Relaxed structures: GaBi

The outermost plane of Bi on both faces of a (110) film of GaBi was replaced by P, As or Sb. The film has 8 atoms in its cell. They relaxed, at the in-plane lattice that an earlier step gave it.

A (110) film of GaBi, about 9 Å thick, relaxed in PBEsol (VASP):
8
Lattice="6.3319 0 0 0 4.4773 0 0 0 19.7168" pbc="T T F"
Bi 3.138 2.239 6.184
Ga 4.424 0 7.085
Ga 1.77 2.239 8.569
Bi 0.165 0 8.851
Bi 3.331 2.239 10.866
Ga 4.936 0 11.148
Ga 1.258 2.239 12.632
Bi 6.304 0 13.533

A (110) film of GaBi, about 9 Å thick, with P for the outermost Bi, relaxed in PBEsol (VASP):
8
Lattice="6.3319 0 0 0 4.4773 0 0 0 20.3535" pbc="T T F"
P 3.212 2.239 7.059
Ga 4.23 0 7.553
Bi 0.203 0 9.04
Ga 1.852 2.239 8.965
Bi 3.369 2.239 11.313
Ga 5.018 0 11.388
Ga 1.064 2.239 12.801
P 0.046 0 13.295

A (110) film of GaBi, about 9 Å thick, with As for the outermost Bi, relaxed in PBEsol (VASP):
8
Lattice="6.3319 0 0 0 4.4773 0 0 0 20.3535" pbc="T T F"
As 3.181 2.239 6.898
Ga 4.286 0 7.501
Ga 1.832 2.239 8.953
Bi 0.199 0 9.071
Bi 3.365 2.239 11.283
Ga 4.998 0 11.401
Ga 1.12 2.239 12.853
As 0.015 0 13.456

A (110) film of GaBi, about 9 Å thick, with Sb for the outermost Bi, relaxed in PBEsol (VASP):
8
Lattice="6.3319 0 0 0 4.4773 0 0 0 20.3535" pbc="T T F"
Sb 3.157 2.239 6.626
Ga 4.39 0 7.424
Ga 1.778 2.239 8.908
Bi 0.172 0 9.141
Bi 3.338 2.239 11.213
Ga 4.944 0 11.445
Ga 1.224 2.239 12.929
Sb 6.323 0 13.728
